Relaxed structures: NiMn

In NiMn, one Ni atom in 16 was replaced by Zn or Au. All runs used one cell of 32 atoms, in which the atoms and the lattice relaxed.

Zn substituting for Ni in NiMn (Pm-3m), 1 in 16, spin-polarized, relaxed in PBEsol:
{"group": "Fm-3m", "cell": {"a": 11.494}, "sites": [["Mn", "32f", 0.1249, 0.1249, 0.1249], ["Mn", "32f", 0.1264, 0.1264, 0.3736], ["Ni", "4a", 0, 0, 0], ["Ni", "8c", 0.25, 0.25, 0.25], ["Ni", "24d", 0, 0.25, 0.25], ["Ni", "24e", 0, 0, 0.2497], ["Zn", "4b", 0, 0, 0.5]]}

Zn substituting for Ni in NiMn (Pm-3m), 1 in 16, spin-polarized, relaxed in r2SCAN:
{"group": "Fm-3m", "cell": {"a": 11.71}, "sites": [["Mn", "32f", 0.1247, 0.1247, 0.1247], ["Mn", "32f", 0.1262, 0.1262, 0.3738], ["Ni", "4a", 0, 0, 0], ["Ni", "8c", 0.25, 0.25, 0.25], ["Ni", "24d", 0, 0.25, 0.25], ["Ni", "24e", 0, 0, 0.2494], ["Zn", "4b", 0, 0, 0.5]]}

Au substituting for Ni in NiMn (Pm-3m), 1 in 16, spin-polarized, relaxed in PBEsol:
{"group": "Fm-3m", "cell": {"a": 11.556}, "sites": [["Au", "4b", 0, 0, 0.5], ["Mn", "32f", 0.1243, 0.1243, 0.1243], ["Mn", "32f", 0.1292, 0.1292, 0.3708], ["Ni", "4a", 0, 0, 0], ["Ni", "8c", 0.25, 0.25, 0.25], ["Ni", "24d", 0, 0.25, 0.25], ["Ni", "24e", 0, 0, 0.2492]]}

Au substituting for Ni in NiMn (Pm-3m), 1 in 16, spin-polarized, relaxed in r2SCAN:
{"group": "Fm-3m", "cell": {"a": 11.765}, "sites": [["Au", "4b", 0, 0, 0.5], ["Mn", "32f", 0.1241, 0.1241, 0.1241], ["Mn", "32f", 0.1289, 0.1289, 0.3711], ["Ni", "4a", 0, 0, 0], ["Ni", "8c", 0.25, 0.25, 0.25], ["Ni", "24d", 0, 0.25, 0.25], ["Ni", "24e", 0, 0, 0.2493]]}
